Relaxed structures: CaTi2S4

The crystal structure of CaTi2S4 was changed from P2/m to C2/m, I41/amd, Fd-3m or C2/c. The composition was held, and the atoms and the lattice relaxed within each structure's symmetry.

CaTi2S4 (C2/m), relaxed in PBEsol (GPAW):
{"group": "C2/m", "cell": {"a": 14.488, "b": 3.478, "c": 5.842, "beta": 112.09}, "sites": [["Ca", "2a", 0, 0, 0], ["S", "4i", 0.1394, 0, 0.4829], ["S", "4i", 0.1453, 0.5, 0.9883], ["Ti", "4i", 0.247, 0.5, 0.7332]]}

CaTi2S4 (I41/amd), spin-polarized, relaxed in PBEsol (GPAW):
{"group": "I4_1/amd", "origin": 2, "cell": {"a": 8.11, "c": 8.026}, "sites": [["Ca", "4a", 0, 0.25, 0.875], ["S", "16h", 0, 0.068, 0.2073], ["Ti", "8d", 0, 0, 0.5]]}

CaTi2S4 (Fd-3m), spin-polarized, relaxed in PBEsol (GPAW):
{"group": "Fd-3m", "origin": 2, "cell": {"a": 10.596}, "sites": [["Ca", "8a", 0.125, 0.125, 0.125], ["S", "32e", 0.0161, 0.0161, 0.7339], ["Ti", "16d", 0, 0, 0.5]]}
